Relaxed structures: HfWO5

In HfWO5, every Hf atom was replaced by Ti, Zr or Sn. Each began in the structure of HfWO5, and the atoms and the lattice relaxed within its symmetry.

HfWO5 (Pmm2), unstable to distortion according to a learned potential, relaxed in PBE:
{"group": "Pmm2", "cell": {"a": 3.846, "b": 8.059, "c": 6.211}, "sites": [["Hf", "2g", 0, 0.2435, 0.0181], ["O", "1a", 0, 0, 0.1596], ["O", "1b", 0, 0.5, 0.8077], ["O", "1c", 0.5, 0, 0.4611], ["O", "1d", 0.5, 0.5, 0.5116], ["O", "2g", 0, 0.1582, 0.6953], ["O", "2g", 0, 0.3137, 0.343], ["O", "2h", 0.5, 0.2911, 0.0064], ["W", "1a", 0, 0, 0.4956], ["W", "1b", 0, 0.5, 0.513]]}

TiWO5 (Pmma), unstable to distortion according to a learned potential, relaxed in PBE:
{"group": "Pmma", "cell": {"a": 7.467, "b": 3.774, "c": 6.028}, "sites": [["O", "2d", 0, 0.5, 0.5], ["O", "2e", 0.25, 0, 0.6503], ["O", "2f", 0.25, 0.5, 0.9537], ["O", "4i", 0.0717, 0, 0.1813], ["Ti", "2c", 0, 0, 0.5], ["W", "2e", 0.25, 0, 0.9748]]}

SnWO5 (Pmm2), unstable to distortion according to a learned potential, relaxed in PBE:
{"group": "Pmm2", "cell": {"a": 3.838, "b": 7.831, "c": 6.237}, "sites": [["O", "1a", 0, 0, 0.1725], ["O", "1b", 0, 0.5, 0.8359], ["O", "1c", 0.5, 0, 0.4692], ["O", "1d", 0.5, 0.5, 0.5394], ["O", "2g", 0, 0.1726, 0.6804], ["O", "2g", 0, 0.326, 0.3314], ["O", "2h", 0.5, 0.2531, 0.0058], ["Sn", "2g", 0, 0.2499, 0.0057], ["W", "1a", 0, 0, 0.4901], ["W", "1b", 0, 0.5, 0.5203]]}

TiWO5 (Pmm2), held on the lattice of HfWO5, relaxed in PBE:
{"group": "Pmm2", "cell": {"a": 3.846, "b": 8.059, "c": 6.211}, "sites": [["O", "1a", 0, 0, 0.1616], ["O", "1b", 0, 0.5, 0.7738], ["O", "1c", 0.5, 0, 0.4713], ["O", "1d", 0.5, 0.5, 0.4726], ["O", "2g", 0, 0.1589, 0.713], ["O", "2g", 0, 0.3033, 0.3287], ["O", "2h", 0.5, 0.2441, 0.0134], ["Ti", "2g", 0, 0.2187, 0.0384], ["W", "1a", 0, 0, 0.5181], ["W", "1b", 0, 0.5, 0.4897]]}
